Tetragonal Ba3FeVO7 from first principles

The starting structure is that of Sr3MnFeO7 (I4mm), with Fe replaced by V, Sr replaced by Ba, and Mn replaced by Fe.

VASP relaxed the atoms and the lattice in PBE+U, with PBE PAW potentials (O, V_pv, Fe_pv, Ba_sv_GW), a 520 eV cutoff, Gaussian smearing of 0.05 eV, U = 3.25 eV on V d, U = 5.3 eV on Fe d and 4×4×4 k-points along the computed cell's own vectors. r2SCAN was run once at that geometry, with no U, from the same starting spins. The spins are collinear and spin–orbit coupling is left out, so no moment has an orbital part. An atom's moment is the part within a sphere round it, so the atoms' moments needn't add up to the cell's. In a test, such moments on V to Ni lay typically 0.2 to 0.4 μB from measured ordered moments. In a test, a search of spin orders like the one below ended with antiparallel spins for three in four known antiferromagnets, and with parallel ones for seven in eight ferromagnets.

Computing times, on virtual CPUs of a shared Intel Xeon server
Method | k-points | Work | Runs | Total CPU time
PBE+U (VASP) | 4×4×4 | 1 cell of 24 atoms, relaxed | 13 | 8.2 h
r2SCAN (VASP) | 4×4×4 | 1 cell of 24 atoms, fixed geometry | 1 | 1.9 h
A total includes any relaxation, mostly from another method's geometry, and further runs for band edges, spin states, other properties or references, whose cells and meshes can differ.

A machine-learned potential finds that the relaxed structure, once disturbed, distorts and gains about 26 meV per atom or more. In a metal, r2SCAN tends to overstate moments. The PBE+U formation energy is against the pure elements, each relaxed by the same method but with no U on V or Fe. It includes the fitted corrections of Wang et al. (2021) that the Materials Project uses: −0.687 eV for each O, −1.700 eV for each V and −2.256 eV for each Fe. In a test on known compounds, such values lay typically 0.05 eV per atom from measured enthalpies, and over 0.18 in one case of ten. It doesn't show whether the crystal is stable against other compounds.

The crystal is tetragonal (I4mm). Its 24-atom cell in extended XYZ format, in Å:
24
Lattice="3.9828 3.9828 0 -3.9828 3.9828 0 1.9914 -1.9914 11.0943" pbc="T T T"
O 0 3.983 7.034
O 1.991 1.991 4.324
O 0 3.983 10.743
O 1.991 3.983 8.909
O 0 1.991 8.909
O 0 1.991 2.082
O 1.991 3.983 2.082
O 0 0 7.034
O -1.991 1.991 4.324
O 0 0 10.743
O 1.991 0 8.909
O 3.983 1.991 8.909
O 0 5.974 2.082
O -1.991 3.983 2.082
V 0 3.983 8.96
V 0 0 8.96
Fe 1.991 1.991 2.336
Fe -1.991 1.991 2.336
Ba 1.991 1.991 6.992
Ba 0 3.983 4.038
Ba 0 3.983 0.155
Ba -1.991 1.991 6.992
Ba 0 0 4.038
Ba 0 0 0.155

Spin moments in μB, in the same order of atoms:
PBE+U: 0.00 −0.14 −0.01 0.00 0.00 0.00 0.00 0.00 0.14 0.01 0.00 0.00 0.00 0.00 0.00 0.00 −4.16 4.16 0.00 0.00 0.00 0.00 0.00 0.00
r2SCAN: 0.00 −0.19 −0.02 0.00 0.00 0.00 0.00 0.00 0.19 0.02 0.00 0.00 0.00 0.00 0.00 0.00 −3.87 3.87 0.00 0.00 0.00 0.00 0.00 0.00

Net spin moment of the 24-atom cell: PBE+U gives 0.00 μB, r2SCAN gives 0.00 μB
Formation energy: PBE+U gives −2.688 eV/atom
Volume: PBE+U gives 14.67 Å³ per atom

In PBE+U the state given has antiparallel spins that cancel, and no gap or one of under 0.1 eV. Its spins started with sizes of 3 μB on V and 5 μB on Fe. The cell was doubled to hold this order. The crystal was first relaxed from a start with parallel spins, and two other patterns of signs were then tried at that geometry. The lower lay 14 meV per atom of Fe or V below the first state, so it was relaxed in its turn and is the one given. The first had parallel spins, with a net moment of 10.00 μB for this cell. An order that wasn't tried may lie lower. The relaxation kept the symmetry of the atoms and their starting spins. Any distortions of under 0.02 Å were then averaged out.